Relaxed structures: HfGa2Al3

In HfGa2Al3, every Hf atom was replaced by Sc, Ti, Zr or Ta. Each began in the structure of HfGa2Al3, and the atoms and the lattice relaxed within its symmetry.

HfGa2Al3 (P-4m2), relaxed in LDA (GPAW):
{"group": "P-4m2", "cell": {"a": 3.968, "c": 6.569}, "sites": [["Al", "1b", 0.5, 0.5, 0], ["Al", "2g", 0, 0.5, 0.6836], ["Ga", "2g", 0, 0.5, 0.3004], ["Hf", "1a", 0, 0, 0]]}

HfGa2Al3 (P-4m2), relaxed in r2SCAN+SOC (our DFT code):
{"group": "P-4m2", "cell": {"a": 4.018, "c": 6.592}, "sites": [["Al", "1b", 0.5, 0.5, 0], ["Al", "2g", 0, 0.5, 0.6829], ["Ga", "2g", 0, 0.5, 0.3004], ["Hf", "1a", 0, 0, 0]]}

HfGa2Al3 (P-4m2), relaxed in TM (VASP):
{"group": "P-4m2", "cell": {"a": 3.96, "c": 6.607}, "sites": [["Al", "1b", 0.5, 0.5, 0], ["Al", "2g", 0, 0.5, 0.6805], ["Ga", "2g", 0, 0.5, 0.2993], ["Hf", "1a", 0, 0, 0]]}

HfGa2Al3 (P-4m2), relaxed in HISS (our DFT code):
{"group": "P-4m2", "cell": {"a": 4.042, "c": 6.536}, "sites": [["Al", "1b", 0.5, 0.5, 0], ["Al", "2g", 0, 0.5, 0.682], ["Ga", "2g", 0, 0.5, 0.3005], ["Hf", "1a", 0, 0, 0]]}

ScGa2Al3 (P-4m2), relaxed in PBEsol (our DFT code):
{"group": "P-4m2", "cell": {"a": 4.032, "c": 6.548}, "sites": [["Al", "1b", 0.5, 0.5, 0], ["Al", "2g", 0, 0.5, 0.6782], ["Ga", "2g", 0, 0.5, 0.2919], ["Sc", "1a", 0, 0, 0]]}

ScGa2Al3 (P-4m2), relaxed in LDA (GPAW):
{"group": "P-4m2", "cell": {"a": 4.001, "c": 6.503}, "sites": [["Al", "1b", 0.5, 0.5, 0], ["Al", "2g", 0, 0.5, 0.6796], ["Ga", "2g", 0, 0.5, 0.2918], ["Sc", "1a", 0, 0, 0]]}

ScGa2Al3 (P-4m2), relaxed in r2SCAN+SOC (our DFT code):
{"group": "P-4m2", "cell": {"a": 4.064, "c": 6.54}, "sites": [["Al", "1b", 0.5, 0.5, 0], ["Al", "2g", 0, 0.5, 0.6787], ["Ga", "2g", 0, 0.5, 0.292], ["Sc", "1a", 0, 0, 0]]}

ScGa2Al3 (P-4m2), relaxed in TM (VASP):
{"group": "P-4m2", "cell": {"a": 3.994, "c": 6.576}, "sites": [["Al", "1b", 0.5, 0.5, 0], ["Al", "2g", 0, 0.5, 0.6793], ["Ga", "2g", 0, 0.5, 0.2966], ["Sc", "1a", 0, 0, 0]]}

ScGa2Al3 (P-4m2), relaxed in HSE06 (our DFT code):
{"group": "P-4m2", "cell": {"a": 4.079, "c": 6.565}, "sites": [["Al", "1b", 0.5, 0.5, 0], ["Al", "2g", 0, 0.5, 0.6797], ["Ga", "2g", 0, 0.5, 0.2924], ["Sc", "1a", 0, 0, 0]]}

ScGa2Al3 (P-4m2), relaxed in HISS (our DFT code):
{"group": "P-4m2", "cell": {"a": 4.07, "c": 6.53}, "sites": [["Al", "1b", 0.5, 0.5, 0], ["Al", "2g", 0, 0.5, 0.6779], ["Ga", "2g", 0, 0.5, 0.2908], ["Sc", "1a", 0, 0, 0]]}

TiGa2Al3 (P-4m2), relaxed in LDA (GPAW):
{"group": "P-4m2", "cell": {"a": 3.869, "c": 6.456}, "sites": [["Al", "1b", 0.5, 0.5, 0], ["Al", "2g", 0, 0.5, 0.6848], ["Ga", "2g", 0, 0.5, 0.2933], ["Ti", "1a", 0, 0, 0]]}

TiGa2Al3 (P-4m2), relaxed in r2SCAN+SOC (our DFT code):
{"group": "P-4m2", "cell": {"a": 3.924, "c": 6.473}, "sites": [["Al", "1b", 0.5, 0.5, 0], ["Al", "2g", 0, 0.5, 0.6842], ["Ga", "2g", 0, 0.5, 0.2934], ["Ti", "1a", 0, 0, 0]]}

TiGa2Al3 (P-4m2), relaxed in TM (VASP):
{"group": "P-4m2", "cell": {"a": 3.865, "c": 6.515}, "sites": [["Al", "1b", 0.5, 0.5, 0], ["Al", "2g", 0, 0.5, 0.6857], ["Ga", "2g", 0, 0.5, 0.2982], ["Ti", "1a", 0, 0, 0]]}

TiGa2Al3 (P-4m2), relaxed in HISS (our DFT code):
{"group": "P-4m2", "cell": {"a": 3.947, "c": 6.387}, "sites": [["Al", "1b", 0.5, 0.5, 0], ["Al", "2g", 0, 0.5, 0.6841], ["Ga", "2g", 0, 0.5, 0.2935], ["Ti", "1a", 0, 0, 0]]}

ZrGa2Al3 (P-4m2), relaxed in PBEsol (our DFT code):
{"group": "P-4m2", "cell": {"a": 3.994, "c": 6.672}, "sites": [["Al", "1b", 0.5, 0.5, 0], ["Al", "2g", 0, 0.5, 0.6806], ["Ga", "2g", 0, 0.5, 0.302], ["Zr", "1a", 0, 0, 0]]}

ZrGa2Al3 (P-4m2), relaxed in LDA (GPAW):
{"group": "P-4m2", "cell": {"a": 3.971, "c": 6.617}, "sites": [["Al", "1b", 0.5, 0.5, 0], ["Al", "2g", 0, 0.5, 0.6816], ["Ga", "2g", 0, 0.5, 0.3016], ["Zr", "1a", 0, 0, 0]]}

ZrGa2Al3 (P-4m2), relaxed in r2SCAN+SOC (our DFT code):
{"group": "P-4m2", "cell": {"a": 4.03, "c": 6.652}, "sites": [["Al", "1b", 0.5, 0.5, 0], ["Al", "2g", 0, 0.5, 0.6812], ["Ga", "2g", 0, 0.5, 0.3027], ["Zr", "1a", 0, 0, 0]]}

ZrGa2Al3 (P-4m2), relaxed in TM (VASP):
{"group": "P-4m2", "cell": {"a": 3.976, "c": 6.701}, "sites": [["Al", "1b", 0.5, 0.5, 0], ["Al", "2g", 0, 0.5, 0.6816], ["Ga", "2g", 0, 0.5, 0.3053], ["Zr", "1a", 0, 0, 0]]}

ZrGa2Al3 (P-4m2), relaxed in HSE06 (our DFT code):
{"group": "P-4m2", "cell": {"a": 4.054, "c": 6.621}, "sites": [["Al", "1b", 0.5, 0.5, 0], ["Al", "2g", 0, 0.5, 0.6824], ["Ga", "2g", 0, 0.5, 0.3037], ["Zr", "1a", 0, 0, 0]]}

ZrGa2Al3 (P-4m2), relaxed in HISS (our DFT code):
{"group": "P-4m2", "cell": {"a": 4.046, "c": 6.591}, "sites": [["Al", "1b", 0.5, 0.5, 0], ["Al", "2g", 0, 0.5, 0.6809], ["Ga", "2g", 0, 0.5, 0.3027], ["Zr", "1a", 0, 0, 0]]}

TaGa2Al3 (P-4m2), relaxed in PBEsol (our DFT code):
{"group": "P-4m2", "cell": {"a": 3.866, "c": 6.674}, "sites": [["Al", "1b", 0.5, 0.5, 0], ["Al", "2g", 0, 0.5, 0.6839], ["Ga", "2g", 0, 0.5, 0.3028], ["Ta", "1a", 0, 0, 0]]}

TaGa2Al3 (P-4m2), relaxed in LDA (GPAW):
{"group": "P-4m2", "cell": {"a": 3.842, "c": 6.64}, "sites": [["Al", "1b", 0.5, 0.5, 0], ["Al", "2g", 0, 0.5, 0.6854], ["Ga", "2g", 0, 0.5, 0.3034], ["Ta", "1a", 0, 0, 0]]}

TaGa2Al3 (P-4m2), relaxed in r2SCAN+SOC (our DFT code):
{"group": "P-4m2", "cell": {"a": 3.886, "c": 6.654}, "sites": [["Al", "1b", 0.5, 0.5, 0], ["Al", "2g", 0, 0.5, 0.6852], ["Ga", "2g", 0, 0.5, 0.3033], ["Ta", "1a", 0, 0, 0]]}

TaGa2Al3 (P-4m2), relaxed in TM (VASP):
{"group": "P-4m2", "cell": {"a": 3.836, "c": 6.7}, "sites": [["Al", "1b", 0.5, 0.5, 0], ["Al", "2g", 0, 0.5, 0.6822], ["Ga", "2g", 0, 0.5, 0.3006], ["Ta", "1a", 0, 0, 0]]}

TaGa2Al3 (P-4m2), relaxed in HSE06 (our DFT code):
{"group": "P-4m2", "cell": {"a": 3.902, "c": 6.668}, "sites": [["Al", "1b", 0.5, 0.5, 0], ["Al", "2g", 0, 0.5, 0.6859], ["Ga", "2g", 0, 0.5, 0.3045], ["Ta", "1a", 0, 0, 0]]}

TaGa2Al3 (P-4m2), relaxed in HISS (our DFT code):
{"group": "P-4m2", "cell": {"a": 3.901, "c": 6.603}, "sites": [["Al", "1b", 0.5, 0.5, 0], ["Al", "2g", 0, 0.5, 0.6849], ["Ga", "2g", 0, 0.5, 0.3031], ["Ta", "1a", 0, 0, 0]]}

TaGa2Al3 (P-4m2), held on the lattice of HfGa2Al3, relaxed in r2SCAN (our DFT code):
{"group": "P-4m2", "cell": {"a": 4.018, "c": 6.596}, "sites": [["Al", "1b", 0.5, 0.5, 0], ["Al", "2g", 0, 0.5, 0.6891], ["Ga", "2g", 0, 0.5, 0.3022], ["Ta", "1a", 0, 0, 0]]}

TaGa2Al3 (P-4m2), held on the lattice of HfGa2Al3, relaxed in PBEsol (our DFT code):
{"group": "P-4m2", "cell": {"a": 3.991, "c": 6.612}, "sites": [["Al", "1b", 0.5, 0.5, 0], ["Al", "2g", 0, 0.5, 0.6876], ["Ga", "2g", 0, 0.5, 0.3017], ["Ta", "1a", 0, 0, 0]]}

TaGa2Al3 (P-4m2), held on the lattice of HfGa2Al3, relaxed in LDA (GPAW):
{"group": "P-4m2", "cell": {"a": 3.969, "c": 6.567}, "sites": [["Al", "1b", 0.5, 0.5, 0], ["Al", "2g", 0, 0.5, 0.689], ["Ga", "2g", 0, 0.5, 0.3021], ["Ta", "1a", 0, 0, 0]]}

TaGa2Al3 (P-4m2), held on the lattice of HfGa2Al3, relaxed in r2SCAN+SOC (our DFT code):
{"group": "P-4m2", "cell": {"a": 4.018, "c": 6.592}, "sites": [["Al", "1b", 0.5, 0.5, 0], ["Al", "2g", 0, 0.5, 0.689], ["Ga", "2g", 0, 0.5, 0.3021], ["Ta", "1a", 0, 0, 0]]}

TaGa2Al3 (P-4m2), held on the lattice of HfGa2Al3, relaxed in TM (VASP):
{"group": "P-4m2", "cell": {"a": 3.963, "c": 6.62}, "sites": [["Al", "1b", 0.5, 0.5, 0], ["Al", "2g", 0, 0.5, 0.6871], ["Ga", "2g", 0, 0.5, 0.3026], ["Ta", "1a", 0, 0, 0]]}

TaGa2Al3 (P-4m2), held on the lattice of HfGa2Al3, relaxed in HSE06 (our DFT code):
{"group": "P-4m2", "cell": {"a": 4.053, "c": 6.57}, "sites": [["Al", "1b", 0.5, 0.5, 0], ["Al", "2g", 0, 0.5, 0.6909], ["Ga", "2g", 0, 0.5, 0.3026], ["Ta", "1a", 0, 0, 0]]}

TaGa2Al3 (P-4m2), held on the lattice of HfGa2Al3, relaxed in HISS (our DFT code):
{"group": "P-4m2", "cell": {"a": 4.042, "c": 6.536}, "sites": [["Al", "1b", 0.5, 0.5, 0], ["Al", "2g", 0, 0.5, 0.6892], ["Ga", "2g", 0, 0.5, 0.3013], ["Ta", "1a", 0, 0, 0]]}
